Relaxed structures: In4P2AsSb

In In4P2AsSb, one Sb atom in 4 was replaced by Ge, Sn or Bi. All runs used one cell of 32 atoms, in which the atoms and the lattice relaxed.

In4P2AsSb (P-4m2), relaxed in HSEsol:
{"group": "P-4m2", "cell": {"a": 4.28, "c": 12.11}, "sites": [["As", "1c", 0.5, 0.5, 0.5], ["In", "2g", 0, 0.5, 0.1423], ["In", "2g", 0, 0.5, 0.6242], ["P", "2e", 0, 0, 0.2591], ["Sb", "1b", 0.5, 0.5, 0]]}

Ge substituting for Sb in In4P2AsSb (P-4m2), 1 in 4, spin-polarized, relaxed in r2SCAN:
{"group": "I-4m2", "cell": {"a": 8.567, "c": 24.638}, "sites": [["As", "2c", 0, 0.5, 0.25], ["As", "2d", 0, 0.5, 0.75], ["As", "4e", 0, 0, 0.2509], ["Ge", "2a", 0, 0, 0], ["In", "8i", 0, 0.2357, 0.9311], ["In", "8i", 0, 0.2495, 0.1881], ["In", "8i", 0, 0.2508, 0.4286], ["In", "8i", 0, 0.2515, 0.6872], ["P", "16j", 0.2481, 0.249, 0.8711], ["Sb", "2b", 0, 0, 0.5], ["Sb", "4f", 0, 0.5, 0.5005]]}

Ge substituting for Sb in In4P2AsSb (P-4m2), 1 in 4, spin-polarized, relaxed in PBEsol:
{"group": "I-4m2", "cell": {"a": 8.525, "c": 24.549}, "sites": [["As", "2c", 0, 0.5, 0.25], ["As", "2d", 0, 0.5, 0.75], ["As", "4e", 0, 0, 0.2508], ["Ge", "2a", 0, 0, 0], ["In", "8i", 0, 0.2358, 0.9308], ["In", "8i", 0, 0.2496, 0.188], ["In", "8i", 0, 0.2509, 0.4286], ["In", "8i", 0, 0.2514, 0.6871], ["P", "16j", 0.2482, 0.2491, 0.8712], ["Sb", "2b", 0, 0, 0.5], ["Sb", "4f", 0, 0.5, 0.5006]]}

Sn substituting for Sb in In4P2AsSb (P-4m2), 1 in 4, spin-polarized, relaxed in r2SCAN:
{"group": "I-4m2", "cell": {"a": 8.592, "c": 24.839}, "sites": [["As", "2c", 0, 0.5, 0.25], ["As", "2d", 0, 0.5, 0.75], ["As", "4e", 0, 0, 0.2487], ["In", "8i", 0, 0.2463, 0.9268], ["In", "8i", 0, 0.2484, 0.689], ["In", "8i", 0, 0.2496, 0.4288], ["In", "8i", 0, 0.2513, 0.1877], ["P", "16j", 0.2485, 0.2485, 0.6302], ["Sb", "2b", 0, 0, 0.5], ["Sb", "4f", 0, 0.5, 0.5003], ["Sn", "2a", 0, 0, 0]]}

Sn substituting for Sb in In4P2AsSb (P-4m2), 1 in 4, spin-polarized, relaxed in PBEsol:
{"group": "I-4m2", "cell": {"a": 8.548, "c": 24.721}, "sites": [["As", "2c", 0, 0.5, 0.25], ["As", "2d", 0, 0.5, 0.75], ["As", "4e", 0, 0, 0.2485], ["In", "8i", 0, 0.2463, 0.9268], ["In", "8i", 0, 0.2483, 0.6889], ["In", "8i", 0, 0.2497, 0.4289], ["In", "8i", 0, 0.2514, 0.1875], ["P", "16j", 0.2484, 0.2484, 0.6301], ["Sb", "2b", 0, 0, 0.5], ["Sb", "4f", 0, 0.5, 0.5004], ["Sn", "2a", 0, 0, 0]]}

Bi substituting for Sb in In4P2AsSb (P-4m2), 1 in 4, relaxed in r2SCAN:
{"group": "I-4m2", "cell": {"a": 8.67, "c": 24.509}, "sites": [["As", "2c", 0, 0.5, 0.25], ["As", "2d", 0, 0.5, 0.75], ["As", "4e", 0, 0, 0.249], ["Bi", "2a", 0, 0, 0], ["In", "8i", 0, 0.2487, 0.6887], ["In", "8i", 0, 0.2495, 0.4288], ["In", "8i", 0, 0.2507, 0.1878], ["In", "8i", 0, 0.2539, 0.9273], ["P", "16j", 0.2488, 0.249, 0.3699], ["Sb", "2b", 0, 0, 0.5], ["Sb", "4f", 0, 0.5, 0.0001]]}

Bi substituting for Sb in In4P2AsSb (P-4m2), 1 in 4, relaxed in PBEsol:
{"group": "I-4m2", "cell": {"a": 8.63, "c": 24.403}, "sites": [["As", "2c", 0, 0.5, 0.25], ["As", "2d", 0, 0.5, 0.75], ["As", "4e", 0, 0, 0.249], ["Bi", "2a", 0, 0, 0], ["In", "8i", 0, 0.2486, 0.6886], ["In", "8i", 0, 0.2494, 0.4288], ["In", "8i", 0, 0.2508, 0.1876], ["In", "8i", 0, 0.2542, 0.9271], ["P", "16j", 0.2487, 0.2489, 0.3699], ["Sb", "2b", 0, 0, 0.5], ["Sb", "4f", 0, 0.5, 0.0002]]}

Bi substituting for Sb in In4P2AsSb (P-4m2), 1 in 4, relaxed in HSE06:
{"group": "I-4m2", "cell": {"a": 8.653, "c": 24.528}, "sites": [["As", "2c", 0, 0.5, 0.25], ["As", "2d", 0, 0.5, 0.75], ["As", "4e", 0, 0, 0.2491], ["Bi", "2a", 0, 0, 0], ["In", "8i", 0, 0.2488, 0.6885], ["In", "8i", 0, 0.2496, 0.429], ["In", "8i", 0, 0.2507, 0.1876], ["In", "8i", 0, 0.2538, 0.9275], ["P", "16j", 0.2488, 0.249, 0.37], ["Sb", "2b", 0, 0, 0.5], ["Sb", "4f", 0, 0.5, 0.0001]]}

Bi substituting for Sb in In4P2AsSb (P-4m2), 1 in 4, relaxed in HSEsol:
{"group": "I-4m2", "cell": {"a": 8.572, "c": 24.276}, "sites": [["As", "2c", 0, 0.5, 0.25], ["As", "2d", 0, 0.5, 0.75], ["As", "4e", 0, 0, 0.2491], ["Bi", "2a", 0, 0, 0], ["In", "8i", 0, 0.2488, 0.6886], ["In", "8i", 0, 0.2495, 0.429], ["In", "8i", 0, 0.2507, 0.1877], ["In", "8i", 0, 0.2539, 0.9274], ["P", "16j", 0.2488, 0.249, 0.37], ["Sb", "2b", 0, 0, 0.5], ["Sb", "4f", 0, 0.5, 0.0001]]}
